Computed properties of AlB2Sb2P (P3m1)

This crystal was derived from AlB2N2P (P3m1; itself made from BN by substitution) by replacing N by Sb.

Method
Structure relaxed by PBEsol in the program VASP. Relaxed separately: the machine-learned potential MACE-MPA-0.

Computing times, on virtual CPUs of a shared server
Method | k-points | One run
PBEsol (VASP) | 10×10×2 | 3.5 min on 1 CPU
revTPSS (VASP) | 10×10×2 | 23 min on 2 CPUs
HSEsol (VASP) | 6×6×1 | 8.5 min on 4 CPUs
MACE-MPA-0 | n/a | under 1 s on 1 CPU
One run is the wall time to compute the 12-atom cell from scratch, at fixed geometry with those k-points, plus any analysis of its bands, orbitals and charges, which differs between methods.

An atom moved by 1.7 Å as the cell relaxed, so its bonds may not be those that it was built with. The cell's proportions changed by 28% as it relaxed. A machine-learned potential finds that this structure, once disturbed, distorts and gains at least 70 meV per atom. The density of states is a broadened average over interpolated bands, and can be 20% or more from the value at the Fermi level itself. The formation energy's elemental references include orthorhombic P.

Structure
The crystal is trigonal (P3m1). Its primitive cell in POSCAR format:
AlB2Sb2P
1.0
3.4073 0 0
-1.7036 2.9508 0
0 0 21.5021
B Sb Al P
4 4 2 2
Direct
0 0 0.3487
0.6667 0.3333 0.2285
0 0 0.6145
0.6667 0.3333 0.4684
0.6667 0.3333 0.12
0 0 0.511
0 0 0.8747
0.6667 0.3333 0.6568
0 0 0.0113
0.6667 0.3333 0.7821
0 0 0.2558
0.6667 0.3333 0.3783

Properties
Formation energy (eV/atom): PBEsol gives 0.243, MACE-MPA-0 gives 0.223
Volume per atom (Å³): PBEsol gives 18.02, MACE-MPA-0 gives 18.63
Density of states within 0.4 eV of E_F (states/eV per atom): PBEsol gives 0.23

It has no band gap in PBEsol.

Stability
At 0 K, MACE-MPA-0 finds it unstable against strain. In PBEsol it is unstable against its elements.